Relaxed structures: Ga4P3Sb

In Ga4P3Sb, one Sb atom in 4 was replaced by As, Te or Bi. All runs used one cell of 32 atoms, in which the atoms and the lattice relaxed.

Ga4P3Sb (Amm2), relaxed in BEEF-vdW (VASP):
{"group": "Amm2", "cell": {"a": 4.027, "b": 8.084, "c": 11.43}, "sites": [["Ga", "2a", 0, 0, 0.5152], ["Ga", "2a", 0, 0, 0.9986], ["Ga", "4e", 0.5, 0.2359, 0.7437], ["P", "2b", 0.5, 0, 0.874], ["P", "4d", 0, 0.2495, 0.6253], ["Sb", "2b", 0.5, 0, 0.3744]]}

As substituting for Sb in Ga4P3Sb (Amm2), 1 in 4, relaxed in r2SCAN (our DFT code):
{"group": "Imm2", "cell": {"a": 7.921, "b": 15.808, "c": 11.189}, "sites": [["As", "2b", 0, 0.5, 0.626], ["Ga", "4c", 0.2363, 0.5, 0.2569], ["Ga", "4c", 0.2469, 0, 0.2495], ["Ga", "4d", 0, 0.1242, 0.4806], ["Ga", "4d", 0, 0.1246, 0.0015], ["Ga", "4d", 0, 0.375, 0.0009], ["Ga", "4d", 0, 0.3806, 0.4947], ["Ga", "8e", 0.2358, 0.2518, 0.2573], ["P", "2a", 0, 0, 0.1255], ["P", "2b", 0, 0.5, 0.1258], ["P", "4d", 0, 0.2503, 0.126], ["P", "8e", 0.2471, 0.3755, 0.8715], ["P", "8e", 0.2473, 0.3763, 0.3782], ["Sb", "2a", 0, 0, 0.6245], ["Sb", "4d", 0, 0.2489, 0.6249]]}

As substituting for Sb in Ga4P3Sb (Amm2), 1 in 4, relaxed in PBEsol (our DFT code):
{"group": "Imm2", "cell": {"a": 7.903, "b": 15.764, "c": 11.157}, "sites": [["As", "2b", 0, 0.5, 0.6262], ["Ga", "4c", 0.2361, 0.5, 0.257], ["Ga", "4c", 0.2468, 0, 0.2496], ["Ga", "4d", 0, 0.1241, 0.48], ["Ga", "4d", 0, 0.1247, 0.0015], ["Ga", "4d", 0, 0.375, 0.0011], ["Ga", "4d", 0, 0.3805, 0.4946], ["Ga", "8e", 0.2357, 0.2518, 0.2574], ["P", "2a", 0, 0, 0.1255], ["P", "2b", 0, 0.5, 0.1257], ["P", "4d", 0, 0.2502, 0.1259], ["P", "8e", 0.2466, 0.3755, 0.8714], ["P", "8e", 0.2475, 0.3763, 0.3784], ["Sb", "2a", 0, 0, 0.6246], ["Sb", "4d", 0, 0.2486, 0.6249]]}

As substituting for Sb in Ga4P3Sb (Amm2), 1 in 4, relaxed in BEEF-vdW (VASP):
{"group": "Imm2", "cell": {"a": 8.034, "b": 16.031, "c": 11.344}, "sites": [["As", "2b", 0, 0.5, 0.6259], ["Ga", "4c", 0.2361, 0.5, 0.2571], ["Ga", "4c", 0.2462, 0, 0.2496], ["Ga", "4d", 0, 0.1242, 0.4808], ["Ga", "4d", 0, 0.1247, 0.0012], ["Ga", "4d", 0, 0.375, 0.0008], ["Ga", "4d", 0, 0.3803, 0.4944], ["Ga", "8e", 0.2356, 0.2516, 0.2574], ["P", "2a", 0, 0, 0.1252], ["P", "2b", 0, 0.5, 0.1259], ["P", "4d", 0, 0.2503, 0.126], ["P", "8e", 0.247, 0.3762, 0.3781], ["P", "8e", 0.2476, 0.3756, 0.8716], ["Sb", "2a", 0, 0, 0.6247], ["Sb", "4d", 0, 0.2489, 0.6251]]}

Te substituting for Sb in Ga4P3Sb (Amm2), 1 in 4, relaxed in r2SCAN (our DFT code):
{"group": "Imm2", "cell": {"a": 7.993, "b": 15.911, "c": 11.298}, "sites": [["Ga", "4c", 0.225, 0, 0.2621], ["Ga", "4c", 0.2344, 0.5, 0.2554], ["Ga", "4d", 0, 0.1247, 0.4841], ["Ga", "4d", 0, 0.1258, 0.0008], ["Ga", "4d", 0, 0.3707, 0.4809], ["Ga", "4d", 0, 0.3751, 0.0021], ["Ga", "8e", 0.2332, 0.2505, 0.2564], ["P", "2a", 0, 0, 0.1239], ["P", "2b", 0, 0.5, 0.1256], ["P", "4d", 0, 0.2502, 0.1256], ["P", "8e", 0.2489, 0.3743, 0.8746], ["P", "8e", 0.2495, 0.1242, 0.8746], ["Sb", "2a", 0, 0, 0.6257], ["Sb", "4d", 0, 0.2493, 0.6272], ["Te", "2b", 0, 0.5, 0.626]]}

Te substituting for Sb in Ga4P3Sb (Amm2), 1 in 4, relaxed in PBEsol (our DFT code):
{"group": "Imm2", "cell": {"a": 7.972, "b": 15.858, "c": 11.264}, "sites": [["Ga", "4c", 0.2252, 0, 0.2619], ["Ga", "4c", 0.2343, 0.5, 0.2555], ["Ga", "4d", 0, 0.1247, 0.4833], ["Ga", "4d", 0, 0.126, 0.0011], ["Ga", "4d", 0, 0.3707, 0.4811], ["Ga", "4d", 0, 0.3753, 0.0019], ["Ga", "8e", 0.233, 0.2506, 0.2566], ["P", "2a", 0, 0, 0.1235], ["P", "2b", 0, 0.5, 0.1255], ["P", "4d", 0, 0.2503, 0.1255], ["P", "8e", 0.2482, 0.3742, 0.8745], ["P", "8e", 0.2488, 0.1242, 0.8748], ["Sb", "2a", 0, 0, 0.6257], ["Sb", "4d", 0, 0.249, 0.6275], ["Te", "2b", 0, 0.5, 0.6262]]}

Te substituting for Sb in Ga4P3Sb (Amm2), 1 in 4, relaxed in BEEF-vdW (VASP):
{"group": "Imm2", "cell": {"a": 8.128, "b": 16.144, "c": 11.462}, "sites": [["Ga", "4c", 0.2254, 0, 0.2612], ["Ga", "4c", 0.2342, 0.5, 0.2554], ["Ga", "4d", 0, 0.1247, 0.4839], ["Ga", "4d", 0, 0.1261, 0.0014], ["Ga", "4d", 0, 0.3704, 0.4807], ["Ga", "4d", 0, 0.3754, 0.0022], ["Ga", "8e", 0.2331, 0.2504, 0.2561], ["P", "2a", 0, 0, 0.124], ["P", "2b", 0, 0.5, 0.1261], ["P", "4d", 0, 0.2504, 0.1259], ["P", "8e", 0.2496, 0.3744, 0.8746], ["P", "8e", 0.2499, 0.1243, 0.8747], ["Sb", "2a", 0, 0, 0.6259], ["Sb", "4d", 0, 0.2492, 0.6275], ["Te", "2b", 0, 0.5, 0.6258]]}

Bi substituting for Sb in Ga4P3Sb (Amm2), 1 in 4, relaxed in r2SCAN (our DFT code):
{"group": "Imm2", "cell": {"a": 7.985, "b": 15.917, "c": 11.289}, "sites": [["Bi", "2b", 0, 0.5, 0.6252], ["Ga", "4c", 0.2324, 0, 0.2591], ["Ga", "4c", 0.2368, 0.5, 0.2558], ["Ga", "4d", 0, 0.1252, 0.0016], ["Ga", "4d", 0, 0.1255, 0.4869], ["Ga", "4d", 0, 0.373, 0.4811], ["Ga", "4d", 0, 0.375, 0.0018], ["Ga", "8e", 0.2369, 0.2493, 0.2558], ["P", "2a", 0, 0, 0.1263], ["P", "2b", 0, 0.5, 0.1262], ["P", "4d", 0, 0.2499, 0.1262], ["P", "8e", 0.2489, 0.1253, 0.3761], ["P", "8e", 0.249, 0.1254, 0.8734], ["Sb", "2a", 0, 0, 0.6252], ["Sb", "4d", 0, 0.2509, 0.6253]]}

Bi substituting for Sb in Ga4P3Sb (Amm2), 1 in 4, relaxed in PBEsol (our DFT code):
{"group": "Imm2", "cell": {"a": 7.97, "b": 15.858, "c": 11.263}, "sites": [["Bi", "2b", 0, 0.5, 0.6257], ["Ga", "4c", 0.2315, 0, 0.2593], ["Ga", "4c", 0.2362, 0.5, 0.2559], ["Ga", "4d", 0, 0.1252, 0.0016], ["Ga", "4d", 0, 0.1256, 0.4864], ["Ga", "4d", 0, 0.3729, 0.4803], ["Ga", "4d", 0, 0.375, 0.0018], ["Ga", "8e", 0.2362, 0.2493, 0.2559], ["P", "2a", 0, 0, 0.1261], ["P", "2b", 0, 0.5, 0.1261], ["P", "4d", 0, 0.2499, 0.126], ["P", "8e", 0.2485, 0.1254, 0.8734], ["P", "8e", 0.2492, 0.1253, 0.3762], ["Sb", "2a", 0, 0, 0.6257], ["Sb", "4d", 0, 0.251, 0.6258]]}

Bi substituting for Sb in Ga4P3Sb (Amm2), 1 in 4, relaxed in BEEF-vdW (VASP):
{"group": "Imm2", "cell": {"a": 8.105, "b": 16.139, "c": 11.464}, "sites": [["Bi", "2a", 0, 0, 0.3747], ["Ga", "4c", 0.2317, 0.5, 0.7408], ["Ga", "4c", 0.2362, 0, 0.7441], ["Ga", "4d", 0, 0.125, 0.9982], ["Ga", "4d", 0, 0.1272, 0.5196], ["Ga", "4d", 0, 0.3745, 0.5132], ["Ga", "4d", 0, 0.3748, 0.9985], ["Ga", "8e", 0.2363, 0.2507, 0.7441], ["P", "2a", 0, 0, 0.8737], ["P", "2b", 0, 0.5, 0.8738], ["P", "4d", 0, 0.2501, 0.8738], ["P", "8e", 0.2483, 0.3747, 0.6238], ["P", "8e", 0.2493, 0.3745, 0.1268], ["Sb", "2b", 0, 0.5, 0.3743], ["Sb", "4d", 0, 0.2491, 0.3743]]}
